Relaxed structures: TiVSiGe

In strained TiVSiGe, one Ge atom in 6 was replaced by Zn or Ga. All runs used one cell of 24 atoms, in which the atoms and the lattice normal to the strained plane relaxed.

TiVSiGe (Pm), under -0.8% of biaxial strain in the (010) plane (on the ordered crystal's own axes), relaxed in PBEsol:
{"group": "Pm", "cell": {"a": 2.778, "b": 3.699, "c": 5.601, "beta": 102.92}, "sites": [["Ge", "1a", 0.9944, 0, 0.4919], ["Si", "1a", 0.9994, 0, 0.0128], ["Ti", "1b", 0.5099, 0.5, 0.7567], ["V", "1b", 0.4963, 0.5, 0.2386]]}

Zn substituting for Ge in TiVSiGe (Pm), under -0.8% of biaxial strain in the (010) plane (on the ordered crystal's own axes), 1 in 6, relaxed in PBEsol:
24
Lattice="0 0 7.4122 6.222 -2.7082 -3.7061 4.36 5.4143 3.7061" pbc="T T T"
Si 6.095 -2.553 -1.853
V 6.625 1.295 -0.066
V 7.276 -1.397 0.027
Ti 9.518 1.4 -0.014
Ti 4.575 -1.305 0.086
Ge 2.645 0.028 1.853
Si 5.688 0.057 1.853
Ge 8.299 0.059 1.853
Si 5.184 2.6 1.853
Zn 7.758 2.686 1.853
Ti 4.575 -1.305 3.62
V 7.276 -1.397 3.679
Ti 3.921 1.391 3.707
Ti 9.518 1.4 3.72
V 6.065 3.992 3.689
V 6.625 1.295 3.772
Ge 2.871 -0.096 5.559
Si 5.61 -0.016 5.559
Ge 8.336 -0.003 5.559
Ge 7.693 2.719 5.559
Si 4.971 2.795 5.559
Ti 3.921 1.391 7.411
V 6.065 3.992 7.429
Si 4.54 5.318 9.265

Ga substituting for Ge in TiVSiGe (Pm), under -0.8% of biaxial strain in the (010) plane (on the ordered crystal's own axes), 1 in 6, relaxed in PBEsol:
24
Lattice="0 0 7.4154 6.222 -2.7082 -3.7077 4.36 5.4143 3.7077" pbc="T T T"
Si 6.181 -2.62 -1.854
V 6.631 1.312 -0.052
V 7.271 -1.389 0.009
Ti 4.566 -1.317 0.062
Ge 2.687 0.01 1.854
Ge 8.32 0.015 1.854
Si 5.675 0.055 1.854
Si 5.105 2.653 1.854
Ga 7.746 2.687 1.854
Ti 4.566 -1.317 3.645
V 7.271 -1.389 3.699
Ti 3.923 1.385 3.707
V 6.036 4.021 3.687
Ti 3.306 4.093 3.707
V 6.631 1.312 3.76
Ge 2.835 -0.059 5.562
Si 0.125 -0.042 5.562
Si 5.633 -0.025 5.562
Ge 8.345 0.001 5.562
Ge 7.712 2.711 5.562
Si 5.016 2.753 5.562
Ti 3.923 1.385 7.416
V 6.036 4.021 7.436
Ti 3.306 4.093 7.416
